Relaxed structures: Ag

Films of Ag with (0001) faces were cut to different thicknesses. Each has the bulk's composition, and bare surfaces. The in-plane lattice was held at the bulk's, and all atoms relaxed.

The (0001) surface of Ag (P63/mmc), 7.3 Å film, relaxed in PBE (GPAW):
3
Lattice="2.937 0 0 -1.4685 2.5435 0 0 0 17.8451" pbc="T T F"
Ag 0 1.696 6.546
Ag 1.468 0.848 8.923
Ag 0 1.696 11.3

The (0001) surface of Ag (P63/mmc), 9.7 Å film, relaxed in PBE (GPAW):
4
Lattice="2.937 0 0 -1.4685 2.5435 0 0 0 20.2676" pbc="T T F"
Ag 0 1.696 6.57
Ag 1.468 0.848 8.951
Ag 0 1.696 11.317
Ag 1.468 0.848 13.698

The (0001) surface of Ag (P63/mmc), 14.5 Å film, relaxed in PBE (GPAW):
6
Lattice="2.937 0 0 -1.4685 2.5435 0 0 0 25.1126" pbc="T T F"
Ag 0 1.696 6.6
Ag 1.468 0.848 8.98
Ag 0 1.696 11.365
Ag 1.468 0.848 13.748
Ag 0 1.696 16.132
Ag 1.468 0.848 18.513
